Relaxed structures: V4AlC2

In V4AlC2, one C atom in 12 was replaced by B or Se. All runs used one cell of 42 atoms, in which the atoms and the lattice relaxed.

V4AlC2 (Cmcm), relaxed in r2SCAN:
{"group": "Cmcm", "cell": {"a": 3.034, "b": 9.913, "c": 10.49}, "sites": [["Al", "4c", 0, 0.1084, 0.25], ["C", "8f", 0, 0.3656, 0.0593], ["V", "4a", 0, 0, 0], ["V", "4c", 0, 0.4066, 0.25], ["V", "8f", 0, 0.2563, 0.6041]]}

V4AlC2 (Cmcm), relaxed in PBEsol:
{"group": "Cmcm", "cell": {"a": 3.009, "b": 9.864, "c": 10.455}, "sites": [["Al", "4c", 0, 0.1083, 0.25], ["C", "8f", 0, 0.3659, 0.0594], ["V", "4a", 0, 0, 0], ["V", "4c", 0, 0.4059, 0.25], ["V", "8f", 0, 0.2569, 0.6037]]}

V4AlC2 (Cmcm), relaxed in HSE06:
{"group": "Cmcm", "cell": {"a": 3.026, "b": 9.8, "c": 10.427}, "sites": [["Al", "4c", 0, 0.109, 0.25], ["C", "8f", 0, 0.3662, 0.0596], ["V", "4a", 0, 0, 0], ["V", "4c", 0, 0.4071, 0.25], ["V", "8f", 0, 0.255, 0.6039]]}

B substituting for C in V4AlC2 (Cmcm), 1 in 12, relaxed in r2SCAN:
42
Lattice="4.5619 4.9597 -0.0099 -4.5619 4.9597 -0.0099 0 -0.0207 10.5117" pbc="T T T"
V 1.521 4.957 -0.011
C 0.006 3.632 0.614
C 3.035 3.632 0.614
B -3.041 3.662 0.629
V -1.491 2.404 1.089
V 1.521 2.415 1.083
V -0.03 7.364 1.079
Al 0.004 1.067 2.619
V 0.004 4.032 2.623
V 3.037 4.032 2.623
Al -1.524 6.027 2.609
Al 1.521 6.052 2.603
V -3.041 4.031 2.701
V -1.52 2.407 4.164
V 1.521 2.404 4.159
V -0.001 7.366 4.155
C 0.003 3.615 4.624
C 3.038 3.615 4.624
C -3.041 3.611 4.657
V 1.521 4.945 5.243
V -1.516 4.947 5.257
V 4.557 4.947 5.257
C -3.041 6.281 5.871
C -0.001 6.276 5.867
C 3.042 6.276 5.867
V -0.001 2.528 6.343
V -1.52 7.488 6.333
V 1.521 7.48 6.336
Al -1.525 3.865 7.878
Al 1.521 3.868 7.873
V -3.041 5.873 7.871
V -0.005 5.863 7.863
V 3.046 5.863 7.863
Al 0.004 8.824 7.868
V 0.003 2.529 9.404
V -1.523 7.489 9.394
V 1.521 7.452 9.376
C -3.041 6.274 9.869
C -0.001 6.272 9.867
C 3.042 6.272 9.867
V -1.481 4.963 10.481
V 4.522 4.963 10.481

B substituting for C in V4AlC2 (Cmcm), 1 in 12, relaxed in PBEsol:
42
Lattice="4.5253 4.935 -0.0126 -4.5253 4.935 -0.0126 0 -0.0266 10.4754" pbc="T T T"
V 1.508 4.934 -0.013
C 0.006 3.618 0.611
C 3.011 3.618 0.611
B -3.017 3.651 0.626
V -1.48 2.388 1.08
V 1.508 2.398 1.073
V -0.029 7.323 1.067
Al 0.002 1.059 2.606
V 0.004 4.003 2.614
V 3.013 4.003 2.614
Al -1.511 5.994 2.593
Al 1.508 6.017 2.589
V -3.017 4.006 2.692
V 1.508 2.38 4.148
V -0.001 7.318 4.142
V -1.508 2.383 4.154
C -3.017 3.59 4.64
C 0.003 3.594 4.606
C 3.014 3.594 4.606
V -1.504 4.918 5.236
V 1.508 4.916 5.222
V 4.521 4.918 5.236
C -3.017 6.242 5.846
C -0.001 6.238 5.844
C 3.018 6.238 5.844
V 0 2.517 6.315
V 1.508 7.444 6.306
V -1.508 7.452 6.302
Al -1.511 3.843 7.849
Al 1.508 3.844 7.845
V -3.017 5.845 7.839
V -0.004 5.836 7.832
V 3.021 5.836 7.832
Al 0.003 8.778 7.836
V 1.508 7.419 9.342
V 0.003 2.517 9.376
V -1.511 7.452 9.364
C -3.017 6.234 9.831
C 0.002 6.236 9.828
C 3.015 6.236 9.828
V -1.465 4.937 10.439
V 4.482 4.937 10.439

B substituting for C in V4AlC2 (Cmcm), 1 in 12, relaxed in HSE06:
42
Lattice="4.5426 4.9091 -0.0111 -4.5426 4.9091 -0.0111 0 -0.0232 10.452" pbc="T T T"
B -3.028 3.623 0.629
C 0.005 3.598 0.61
C 3.023 3.598 0.61
V -1.48 2.386 1.081
V 1.514 2.401 1.075
V -0.034 7.295 1.07
Al 0.004 1.057 2.604
V 0.004 3.99 2.605
V 3.024 3.99 2.605
Al -1.519 5.966 2.592
Al 1.514 5.992 2.585
V -3.028 3.99 2.692
V -1.515 2.395 4.141
V 1.514 2.391 4.138
V 0 7.304 4.13
C -3.028 3.579 4.632
C 0.003 3.582 4.594
C 3.025 3.582 4.594
V -1.507 4.896 5.228
V 1.514 4.895 5.211
V 4.536 4.896 5.228
C -3.028 6.213 5.838
C 0 6.209 5.833
C 3.028 6.209 5.833
V -0.001 2.49 6.302
V -1.513 7.399 6.291
V 1.514 7.393 6.295
Al -1.517 3.82 7.833
Al 1.514 3.825 7.825
V -3.028 5.809 7.828
V -0.006 5.801 7.817
V 3.034 5.801 7.817
Al 0.003 8.729 7.822
V 0.004 2.49 9.349
V -1.518 7.399 9.338
V 1.514 7.361 9.321
C -3.028 6.202 9.812
C -0.002 6.202 9.808
C 3.03 6.202 9.808
V -1.472 4.91 10.421
V 1.514 4.882 10.437
V 4.5 4.91 10.421

Se substituting for C in V4AlC2 (Cmcm), 1 in 12, relaxed in r2SCAN:
42
Lattice="4.6165 4.9813 -0.0447 -4.6165 4.9813 -0.0447 0 -0.0933 10.6336" pbc="T T T"
C 0.052 3.643 0.594
C 3.025 3.643 0.594
Se -3.078 3.915 0.684
V 1.539 2.379 1.043
V -0.123 7.317 1.039
V -1.416 2.336 1.083
V 0.018 3.99 2.649
V 3.059 3.99 2.649
Al -1.54 6.003 2.628
Al 1.539 6.051 2.59
Al 0.001 1.022 2.673
V -3.078 4.01 2.98
V -1.543 2.373 4.23
V 1.539 2.35 4.205
V 0.004 7.354 4.185
C 0.012 3.571 4.662
C 3.066 3.571 4.662
C -3.078 3.549 4.839
V -1.515 4.914 5.321
V 1.539 4.904 5.268
V 4.592 4.914 5.321
C 0 6.25 5.887
C 3.077 6.25 5.887
C -3.078 6.255 5.9
V -1.546 7.457 6.349
V 0.007 2.476 6.394
V 1.539 7.425 6.404
Al -1.51 3.84 7.917
Al 1.539 3.834 7.911
V -3.078 5.83 7.904
V 0.003 5.848 7.883
V 3.074 5.848 7.883
Al -0.029 8.821 7.872
V -1.552 7.488 9.426
V 1.539 7.456 9.353
V 0.013 2.507 9.47
C -3.078 6.279 9.876
C 0.063 6.303 9.881
C 3.014 6.303 9.881
V -1.255 4.979 10.414
V 4.333 4.979 10.414
V 1.539 4.886 10.58

Se substituting for C in V4AlC2 (Cmcm), 1 in 12, relaxed in PBEsol:
42
Lattice="4.5679 4.9473 -0.0659 -4.5679 4.9473 -0.0659 0 -0.1379 10.6307" pbc="T T T"
C 0.044 3.653 0.579
C 3.001 3.653 0.579
Se -3.045 3.968 0.719
V 1.523 2.388 1.015
V -0.114 7.298 1.002
V -1.409 2.35 1.068
Al 1.523 5.998 2.538
Al 0.01 0.987 2.63
Al -1.533 5.934 2.564
V 0.022 3.933 2.651
V 3.023 3.933 2.651
V -3.045 3.92 2.998
V -1.526 2.295 4.234
V 1.523 2.279 4.199
V 0.003 7.242 4.168
C 0.011 3.501 4.651
C 3.034 3.501 4.651
C -3.045 3.472 4.851
V -0.021 9.778 5.239
V -1.501 4.831 5.305
V 1.523 4.824 5.255
C -3.045 6.16 5.866
C -0.001 6.155 5.869
C 3.046 6.155 5.869
V -1.531 7.367 6.31
V 0.009 2.42 6.376
V 1.523 7.331 6.38
Al -0.03 8.726 7.826
Al -1.493 3.779 7.892
Al 1.523 3.774 7.89
V -3.045 5.764 7.869
V 0.006 5.784 7.867
V 3.039 5.784 7.867
V 1.523 7.419 9.344
V -1.532 7.423 9.395
V 0.01 2.476 9.46
C -3.045 6.203 9.834
C 0.066 6.247 9.85
C 2.979 6.247 9.85
V -1.263 4.922 10.327
V 4.309 4.922 10.327
V 1.523 4.834 10.545

Se substituting for C in V4AlC2 (Cmcm), 1 in 12, relaxed in HSE06:
42
Lattice="4.6041 4.9183 -0.0349 -4.6041 4.9183 -0.0349 0 -0.0717 10.5772" pbc="T T T"
C 0.063 3.589 0.606
C 3.006 3.589 0.606
Se -3.069 3.906 0.687
V 1.535 2.333 1.043
V -0.114 7.232 1.034
V -1.421 2.313 1.069
V 0.021 3.939 2.642
V 3.049 3.939 2.642
Al -1.521 5.937 2.633
Al 1.535 5.98 2.59
Al -0.014 1.018 2.668
V -3.069 3.983 2.968
V 1.535 2.342 4.187
V -1.547 2.369 4.211
V 0.012 7.288 4.176
C 0.011 3.54 4.64
C 3.058 3.54 4.64
C -3.069 3.524 4.818
V 1.535 4.858 5.245
V -1.506 4.864 5.299
V 4.575 4.864 5.299
C -3.069 6.182 5.882
C 0.004 6.182 5.864
C 3.066 6.182 5.864
V -1.542 7.362 6.327
V 0.008 2.443 6.362
V 1.535 7.335 6.383
V 0.006 5.795 7.849
V 3.064 5.795 7.849
Al -0.034 8.721 7.844
Al -1.5 3.803 7.879
Al 1.535 3.793 7.873
V -3.069 5.761 7.874
V 1.535 7.393 9.334
V 0.015 2.473 9.436
V -1.549 7.392 9.401
C -3.069 6.204 9.835
C 0.079 6.239 9.83
C 2.991 6.239 9.83
V -1.221 4.934 10.389
V 4.291 4.934 10.389
V 1.535 4.847 10.526
